Relaxed structures: Sn4Si12C4Ge11P

A second P atom was put on Ge sites at different distances from the first, in P-doped SnSi3CGe3. All runs used one cell of 32 atoms, in which the atoms and the lattice relaxed.

Sn4Si12C4Ge11P (Cm), relaxed in r2SCAN:
{"group": "Cm", "cell": {"a": 22.565, "b": 7.64, "c": 7.728, "beta": 109.7}, "sites": [["C", "2a", 0.4379, 0.5, 0.723], ["C", "2a", 0.4386, 0, 0.728], ["C", "4b", 0.0644, 0.2592, 0.0732], ["Ge", "2a", 0.1791, 0, 0.4205], ["Ge", "2a", 0.1804, 0, 0.9403], ["Ge", "2a", 0.1815, 0.5, 0.4233], ["Ge", "2a", 0.1831, 0.5, 0.9463], ["Ge", "2a", 0.4468, 0.5, 0.1678], ["Ge", "4b", 0.0581, 0.2552, 0.5473], ["Ge", "4b", 0.3119, 0.2483, 0.3143], ["Ge", "4b", 0.3133, 0.249, 0.8064], ["P", "2a", 0.4469, 0, 0.1625], ["Si", "2a", 0.1076, 0, 0.1111], ["Si", "2a", 0.1094, 0.5, 0.1123], ["Si", "2a", 0.1208, 0, 0.6215], ["Si", "2a", 0.1249, 0.5, 0.6295], ["Si", "2a", 0.38, 0.5, 0.853], ["Si", "2a", 0.3817, 0, 0.8571], ["Si", "4b", 0.0112, 0.2559, 0.2173], ["Si", "4b", 0.2458, 0.2468, 0.492], ["Si", "4b", 0.2492, 0.2483, 0.0007], ["Sn", "2a", 0.3898, 0.5, 0.4168], ["Sn", "2a", 0.3916, 0, 0.4203], ["Sn", "4b", 0.496, 0.2493, 0.7822]]}

Sn4Si12C4Ge11P (Cm), relaxed in PBEsol:
{"group": "Cm", "cell": {"a": 22.474, "b": 7.608, "c": 7.73, "beta": 109.75}, "sites": [["C", "2a", 0.4383, 0.5, 0.7242], ["C", "2a", 0.4393, 0, 0.7295], ["C", "4b", 0.065, 0.2576, 0.0729], ["Ge", "2a", 0.178, 0, 0.4185], ["Ge", "2a", 0.1796, 0, 0.9412], ["Ge", "2a", 0.181, 0.5, 0.4216], ["Ge", "2a", 0.1831, 0.5, 0.9488], ["Ge", "2a", 0.4468, 0.5, 0.1674], ["Ge", "4b", 0.0572, 0.2562, 0.5465], ["Ge", "4b", 0.3124, 0.2468, 0.3145], ["Ge", "4b", 0.3129, 0.2488, 0.8055], ["P", "2a", 0.447, 0, 0.1607], ["Si", "2a", 0.106, 0, 0.1098], ["Si", "2a", 0.1084, 0.5, 0.1114], ["Si", "2a", 0.1202, 0, 0.6217], ["Si", "2a", 0.1253, 0.5, 0.631], ["Si", "2a", 0.3798, 0.5, 0.8523], ["Si", "2a", 0.3816, 0, 0.8564], ["Si", "4b", 0.0115, 0.2561, 0.2163], ["Si", "4b", 0.2456, 0.246, 0.4911], ["Si", "4b", 0.2492, 0.2475, 0.0007], ["Sn", "2a", 0.3911, 0.5, 0.4195], ["Sn", "2a", 0.3942, 0, 0.4228], ["Sn", "4b", 0.4962, 0.2495, 0.7841]]}

Sn2Si6C2Ge5P (P1), close pair, relaxed in r2SCAN:
32
Lattice="0.0049 -7.5717 -0.0061 7.8298 -0.0048 0.0189 -3.8885 3.7968 10.4644" pbc="T T T"
Si 3.953 -3.756 0.046
Si 0.019 -0.016 0.066
Si 3.913 -0.032 0.134
Ge -0.068 -5.64 1.429
Ge 3.972 -5.65 1.455
Ge -0.044 -1.933 1.497
Ge 3.962 -1.929 1.522
Si 1.95 -5.617 2.686
Si 1.973 -1.97 2.788
Si 5.856 -5.679 2.928
Si 5.85 -1.91 2.968
C 5.775 -3.825 3.835
C 5.81 0.037 3.881
P 2.066 -3.845 4.136
Ge 2.066 0.037 4.088
Si 4.286 -3.834 4.969
Si 4.298 0.041 5.022
Sn -0.344 -3.775 5.253
Sn -0.283 0.012 5.307
P 4.244 1.907 6.348
Ge 4.148 -1.914 6.369
C -0.247 -1.908 6.524
C -0.307 1.929 6.483
Sn 1.761 1.962 7.402
Sn 1.761 -1.914 7.559
Si -1.717 -1.911 7.724
Si -1.73 1.926 7.672
Ge -1.878 0.02 9.106
Ge 1.961 0.075 9.124
Ge -1.877 -3.792 9.155
Ge 1.967 -3.821 9.248
Si 3.927 0.026 10.451

Sn2Si6C2Ge5P (P1), close pair, relaxed in PBEsol:
32
Lattice="0.0053 -7.482 -0.0056 7.8745 -0.0051 0.0272 -3.8997 3.7513 10.4263" pbc="T T T"
Si 3.975 -3.702 0.047
Si 0.025 -0.021 0.067
Si 3.931 -0.04 0.142
Ge -0.076 -5.568 1.437
Ge 4.002 -5.579 1.472
Ge -0.04 -1.911 1.524
Ge 3.98 -1.909 1.558
Si 1.959 -5.547 2.685
Si 1.983 -1.95 2.817
Si 5.89 -5.614 2.933
Si 5.884 -1.877 2.975
C 5.812 -3.771 3.813
C 5.847 0.023 3.853
Ge 2.085 0.047 4.127
P 2.081 -3.809 4.171
Si 4.323 -3.788 4.948
Si 4.344 0.04 5.003
Sn -0.361 -3.725 5.212
Sn -0.305 0.007 5.267
P 4.31 1.885 6.338
Ge 4.189 -1.893 6.37
C -0.317 1.906 6.441
C -0.257 -1.887 6.493
Sn 1.786 1.939 7.249
Sn 1.762 -1.903 7.487
Si -1.718 1.903 7.649
Si -1.713 -1.89 7.698
Ge -1.875 -3.749 9.139
Ge -1.875 0.02 9.087
Ge 1.988 0.109 9.099
Ge 1.991 -3.825 9.23
Si 3.966 0.035 10.417

Sn2Si6C2Ge5P (Cm), middle pair, relaxed in r2SCAN:
{"group": "Cm", "cell": {"a": 22.337, "b": 7.677, "c": 7.71, "beta": 109.83}, "sites": [["C", "2a", 0.4383, 0, 0.728], ["C", "2a", 0.4412, 0.5, 0.7264], ["C", "4b", 0.066, 0.2772, 0.0798], ["Ge", "2a", 0.1766, 0, 0.4129], ["Ge", "2a", 0.1796, 0, 0.9428], ["Ge", "2a", 0.1846, 0.5, 0.9476], ["Ge", "2a", 0.4506, 0.5, 0.1651], ["Ge", "4b", 0.0581, 0.2561, 0.5458], ["Ge", "4b", 0.312, 0.2559, 0.3148], ["Ge", "4b", 0.313, 0.2523, 0.8044], ["P", "2a", 0.1811, 0.5, 0.4251], ["P", "2a", 0.443, 0, 0.1618], ["Si", "2a", 0.1022, 0, 0.104], ["Si", "2a", 0.1093, 0.5, 0.1134], ["Si", "2a", 0.1207, 0, 0.6215], ["Si", "2a", 0.1257, 0.5, 0.6274], ["Si", "2a", 0.38, 0, 0.8523], ["Si", "2a", 0.3816, 0.5, 0.8526], ["Si", "4b", 0.0108, 0.2643, 0.2161], ["Si", "4b", 0.2442, 0.2505, 0.4891], ["Si", "4b", 0.2493, 0.247, 0.0003], ["Sn", "2a", 0.3885, 0, 0.4243], ["Sn", "2a", 0.3944, 0.5, 0.4181], ["Sn", "4b", 0.4979, 0.2444, 0.7879]]}

Sn2Si6C2Ge5P (Cm), middle pair, relaxed in PBEsol:
{"group": "Cm", "cell": {"a": 22.209, "b": 7.655, "c": 7.71, "beta": 109.89}, "sites": [["C", "2a", 0.058, 0.5, 0.2715], ["C", "2a", 0.0611, 0, 0.2709], ["C", "4b", 0.4331, 0.2736, 0.9201], ["Ge", "2a", 0.0491, 0.5, 0.8363], ["Ge", "2a", 0.3151, 0.5, 0.0509], ["Ge", "2a", 0.3214, 0, 0.0552], ["Ge", "2a", 0.3241, 0, 0.5886], ["Ge", "4b", 0.1871, 0.2575, 0.6847], ["Ge", "4b", 0.1875, 0.2523, 0.197], ["Ge", "4b", 0.4428, 0.2563, 0.4553], ["P", "2a", 0.0574, 0, 0.8392], ["P", "2a", 0.3195, 0.5, 0.5764], ["Si", "2a", 0.1187, 0.5, 0.1484], ["Si", "2a", 0.1204, 0, 0.1489], ["Si", "2a", 0.3743, 0.5, 0.3718], ["Si", "2a", 0.3796, 0, 0.3778], ["Si", "2a", 0.3908, 0.5, 0.8866], ["Si", "2a", 0.3996, 0, 0.8958], ["Si", "4b", 0.2506, 0.246, 0.9992], ["Si", "4b", 0.2562, 0.2508, 0.5125], ["Si", "4b", 0.4892, 0.2648, 0.7851], ["Sn", "2a", 0.1033, 0.5, 0.579], ["Sn", "2a", 0.1105, 0, 0.5739], ["Sn", "4b", 0.0019, 0.2445, 0.2105]]}

Sn2Si6C2Ge5P (Cm), far pair, relaxed in r2SCAN:
{"group": "Cm", "cell": {"a": 22.477, "b": 7.665, "c": 7.685, "beta": 109.82}, "sites": [["C", "2a", 0.4365, 0.5, 0.7209], ["C", "2a", 0.4386, 0, 0.7282], ["C", "4b", 0.0657, 0.2704, 0.0739], ["Ge", "2a", 0.179, 0, 0.415], ["Ge", "2a", 0.1819, 0.5, 0.424], ["Ge", "2a", 0.182, 0.5, 0.9477], ["Ge", "2a", 0.4491, 0.5, 0.1662], ["Ge", "4b", 0.0587, 0.2546, 0.552], ["Ge", "4b", 0.3116, 0.2462, 0.3128], ["Ge", "4b", 0.3132, 0.2466, 0.8064], ["P", "2a", 0.1807, 0, 0.9389], ["P", "2a", 0.4479, 0, 0.1666], ["Si", "2a", 0.1034, 0, 0.1007], ["Si", "2a", 0.1082, 0.5, 0.1141], ["Si", "2a", 0.1221, 0, 0.6247], ["Si", "2a", 0.125, 0.5, 0.63], ["Si", "2a", 0.3792, 0.5, 0.8542], ["Si", "2a", 0.3823, 0, 0.8593], ["Si", "4b", 0.0128, 0.258, 0.2186], ["Si", "4b", 0.2456, 0.2465, 0.4913], ["Si", "4b", 0.248, 0.2449, 0.9986], ["Sn", "2a", 0.3897, 0.5, 0.4107], ["Sn", "2a", 0.3918, 0, 0.4214], ["Sn", "4b", 0.4957, 0.2496, 0.785]]}

Sn2Si6C2Ge5P (Cm), far pair, relaxed in PBEsol:
{"group": "Cm", "cell": {"a": 22.277, "b": 7.64, "c": 7.692, "beta": 109.8}, "sites": [["C", "2a", 0.4354, 0.5, 0.7207], ["C", "2a", 0.4404, 0, 0.7316], ["C", "4b", 0.0675, 0.2501, 0.0715], ["Ge", "2a", 0.1786, 0, 0.4188], ["Ge", "2a", 0.181, 0.5, 0.4189], ["Ge", "2a", 0.1812, 0.5, 0.949], ["Ge", "2a", 0.4466, 0.5, 0.167], ["Ge", "4b", 0.0572, 0.2551, 0.5491], ["Ge", "4b", 0.3124, 0.245, 0.8069], ["Ge", "4b", 0.3127, 0.2393, 0.3142], ["P", "2a", 0.1791, 0, 0.9405], ["P", "2a", 0.452, 0, 0.1613], ["Si", "2a", 0.1045, 0, 0.1076], ["Si", "2a", 0.1056, 0.5, 0.1094], ["Si", "2a", 0.1211, 0, 0.6267], ["Si", "2a", 0.125, 0.5, 0.6295], ["Si", "2a", 0.3777, 0.5, 0.8543], ["Si", "2a", 0.3829, 0, 0.8595], ["Si", "4b", 0.0134, 0.2502, 0.2154], ["Si", "4b", 0.2456, 0.2458, 0.4912], ["Si", "4b", 0.2474, 0.2434, 0.0008], ["Sn", "2a", 0.3883, 0.5, 0.4129], ["Sn", "2a", 0.3979, 0, 0.4229], ["Sn", "4b", 0.4952, 0.2525, 0.7854]]}
